Magnetic moments of Ni2CrP2O9 (Iba2)

The starting structure is that of Zn2VP2O9 (I4cm), with Zn replaced by Ni, and V replaced by Cr.

Method
VASP relaxed the atoms and the lattice in PBE+U, with PBE PAW potentials (O, P, Cr_pv, Ni_pv), a 520 eV cutoff, Gaussian smearing of 0.05 eV, U = 3.7 eV on Cr d, U = 6.2 eV on Ni d and 4×4×4 k-points along the computed cell's own vectors. r2SCAN was run once at that geometry, with no U, from the same starting spins. Its potential for Cr has the 3p shell in the core. The spins are collinear and spin–orbit coupling is left out, so no moment has an orbital part. An atom's moment is the part within a sphere round it, so the atoms' moments needn't add up to the cell's. In a test, such moments on V to Ni lay typically 0.2 to 0.4 μB from measured ordered moments. In a test, a search of spin orders like the one below ended with antiparallel spins for three in four known antiferromagnets, and with parallel ones for seven in eight ferromagnets.

Computing times, on virtual CPUs of a shared Intel Xeon server
Method | k-points | Work | Runs | Total CPU time
PBE+U (VASP) | 4×4×4 | 1 cell of 28 atoms, relaxed | 32 | 62 h
r2SCAN (VASP) | 4×4×4 | 1 cell of 28 atoms, fixed geometry | 1 | 6.3 h
A total includes any relaxation, mostly from another method's geometry, and further runs for band edges, spin states, other properties or references, whose cells and meshes can differ.

A machine-learned potential finds that the relaxed structure, once disturbed, distorts and gains about 11 meV per atom or more. The PBE+U formation energy is against the pure elements, each relaxed by the same method but with no U on Cr or Ni. It includes the fitted corrections of Wang et al. (2021) that the Materials Project uses: −0.687 eV for each O, −1.999 eV for each Cr and −2.541 eV for each Ni. In a test on known compounds, such values lay typically 0.05 eV per atom from measured enthalpies, and over 0.18 in one case of ten. It doesn't show whether the crystal is stable against other compounds.

Structure
The crystal is orthorhombic (Iba2). Its 28-atom cell in JSON:
{"lattice_angstrom": [[-4.5257, 4.5242, 4.3824], [4.5257, -4.524, 4.3825], [4.5257, 4.524, -4.3825]], "species": ["O", "O", "O", "O", "O", "O", "O", "O", "O", "O", "O", "O", "O", "O", "O", "O", "O", "O", "P", "P", "P", "P", "Cr", "Cr", "Ni", "Ni", "Ni", "Ni"], "fractional": [[0.0704, 0.0704, 0.0], [0.6501, 0.1502, 0.2905], [0.7053, 0.6722, 0.6946], [0.5236, 0.4881, 0.3148], [0.4776, 0.1722, 0.9669], [0.5704, 0.5704, 0.0], [0.1733, 0.2088, 0.6852], [0.686, 0.8953, 0.5104], [0.1501, 0.8596, 0.4999], [0.9776, 0.0107, 0.3054], [0.8849, 0.3953, 0.2093], [0.0236, 0.7088, 0.0355], [0.2053, 0.5107, 0.0331], [0.8598, 0.3596, 0.7095], [0.6733, 0.9881, 0.9645], [0.3598, 0.6502, 0.5001], [0.3849, 0.1756, 0.4896], [0.186, 0.6756, 0.7907], [0.0727, 0.5691, 0.8831], [0.5727, 0.6895, 0.5035], [0.186, 0.0691, 0.4965], [0.686, 0.1895, 0.1169], [0.3803, 0.3803, 0.0], [0.8803, 0.8803, 0.0], [0.8681, 0.1337, 0.4991], [0.1346, 0.6337, 0.2657], [0.3681, 0.869, 0.7343], [0.6346, 0.369, 0.5009]]}

Spin moments in μB, in the same order of atoms:
PBE+U: 0.25 0.00 0.00 −0.02 −0.03 −0.26 0.02 0.02 0.00 0.03 0.01 0.02 0.00 0.00 −0.02 0.00 −0.01 −0.02 −0.01 0.01 −0.01 0.01 2.30 −2.29 1.81 1.81 −1.81 −1.81
r2SCAN: −0.20 0.00 0.02 0.03 0.04 0.20 −0.05 −0.03 0.00 −0.04 −0.03 −0.03 −0.02 0.00 0.05 0.00 0.03 0.03 0.01 −0.01 0.01 −0.01 −2.17 2.17 −1.72 −1.72 1.72 1.72

Results
Net spin moment of the 28-atom cell: PBE+U gives 0.00 μB, r2SCAN gives 0.01 μB
Formation energy: PBE+U gives −2.127 eV/atom
Volume: PBE+U gives 12.82 Å³ per atom

In PBE+U the state given has antiparallel spins that cancel, and a gap at the computed k-points. Its spins started with sizes of 4 μB on Cr and 3 μB on Ni. The crystal was first relaxed from a start with parallel spins, and two other patterns of signs were then tried at that geometry. The lower lay 1 meV per atom of Cr or Ni below the first state, so it was relaxed in its turn and is the one given. The first had antiparallel spins that don't cancel, with a net moment of 12.00 μB for this cell. So small a difference leaves the true order open. The relaxation kept the symmetry of the atoms and their starting spins. Any distortions of under 0.02 Å were then averaged out. The crystal started in the space group I4cm and ended in Iba2. That change may belong to this one state at 0 K, and need not be seen in a sample.